NaLi2SbBr6 (R-3)

NaLi2SbBr6 was derived from KLi2AsBr6 (R-3) by replacing K by Na, then replacing As by Sb.

The geometry is from r2SCAN (our DFT code, 500 eV cutoff) under symmetry constraints. Values from the hybrid HSE06 (VASP) and PBEsol (our DFT code) follow a separate relaxation.

Computing times, on virtual CPUs of a shared AMD EPYC server
Method | k-points | One run
r2SCAN (our DFT code) | 5×5×5 | 46 s on 1 CPU
PBEsol (our DFT code) | 5×5×5 | 31 s on 1 CPU
r2SCAN+D3(BJ)-ATM (our DFT code) | 5×5×5 | 38 s on 1 CPU
HSE06 (VASP) | 3×3×3 | not given
One run is the wall time to compute the 10-atom cell from scratch, at fixed geometry with those k-points, plus any analysis of its bands, orbitals and charges, which differs between methods. Semilocal runs correct the energies, forces and stresses of HSE06 (VASP) for a coarse k-mesh, and a single run's time leaves them out.

Spin-orbit coupling is left out of the properties listed below, though the crystal holds Sb. The formation energy's elemental references include the Br2 molecule. The HSE06 k-mesh is coarse, which can put its gap about 0.05 eV off.

The crystal is trigonal (R-3). Its primitive cell in fractional coordinates:
a, b, c = 6.916, 6.916, 7.998 Å; α, β, γ = 90°, 115.62°, 120°
Li 0.6524 0.8262 0.4786
Li 0.3476 0.1738 0.5214
Na 0 0 0
Sb 0 0.5 0.5
Br 0.8118 0.5768 0.7252
Br 0.1882 0.4232 0.2748
Br 0.4902 0.9133 0.7252
Br 0.5098 0.0867 0.2748
Br 0.1483 0.235 0.7252
Br 0.8517 0.765 0.2748

At 0 K, r2SCAN finds no imaginary vibration at the zone centre.

Property | r2SCAN | HSE06 | PBEsol
Band gap (eV) | 3.27 | 3.71 | 2.87
Formation energy (eV/atom) | −1.426 | −1.314 | −1.307
Volume per atom (Å³) | 28.71 | 29.30 | 28.23
Mean static permittivity | 12.6 | n/a | 11.2
Bulk modulus (GPa) | n/a | n/a | 14

In r2SCAN the gap is indirect; the valence edge is mainly Br p; the conduction edge is mainly Sb p and Br p. LDA in the program GPAW disagrees on the volume per atom, giving 26.08 Å³. Local-orbital PBEsol+D3(BJ) in the program SIESTA disagrees on the volume per atom, giving 26.16 Å³.